Tetragonal Hf2NbGe2 from first principles

This crystal was modelled from Ti2NbGe2 (P4/mbm) by replacing Ti by Hf.

The geometry is from r2SCAN (our DFT code, 500 eV cutoff) under symmetry constraints. Values from the hybrid HSE06 (our DFT code), PBEsol (our DFT code) and the machine-learned potential MACE-MPA-0 follow a separate relaxation.

Computing times, on virtual CPUs of a shared AMD EPYC server
Method | k-points | One run
r2SCAN (our DFT code) | 4×4×9 | 50 s on 1 CPU
PBEsol (our DFT code) | 4×4×9 | 38 s on 1 CPU
r2SCAN+SOC (our DFT code) | 4×4×9 | 67 s on 2 CPUs
HLE17 (VASP) | 4×4×9 | not given
HSE06 (our DFT code) | 4×4×9 | 62 s on 6 CPUs
MACE-MPA-0 | n/a | 1.3 s on 1 CPU
One run is the wall time to compute the 10-atom cell from scratch, at fixed geometry with those k-points, plus any analysis of its bands, orbitals and charges, which differs between methods.

HSE06 tends to make a metal's bands too wide and its moments too large, so a GGA is often nearer to measurement. The density of states is a broadened average over interpolated bands, and can be 20% or more from the value at the Fermi level itself.

The crystal is tetragonal, P4/mbm (No. 127), with a = 6.930 Å, c = 3.750 Å. Its sites are Hf 4g (0.327, 0.173, 0); Ge 4h (0.130, 0.370, 1/2); Nb 2b (0, 0, 1/2).

Property | r2SCAN | HSE06 | PBEsol | MACE-MPA-0
Formation energy (eV/atom) | −0.746 | −0.784 | −0.749 | −0.690
Volume per atom (Å³) | 18.01 | 18.00 | 17.63 | 17.94
Bulk modulus (GPa) | n/a | n/a | 160 | 153
Density of states at E_F (states/eV per atom) | 0.40 | 0.33 | 0.44 | n/a
Shear modulus (GPa) | n/a | n/a | 104 | 96
Debye temperature from elasticity (K) | n/a | n/a | 386 | 373
Highest phonon at Γ (cm⁻¹) | n/a | n/a | 277 | 223

It has no band gap in r2SCAN, and the states at the Fermi level are mainly Hf d and Nb d. It has none in HSE06 either.

At 0 K, PBEsol finds no imaginary vibration at the zone centre.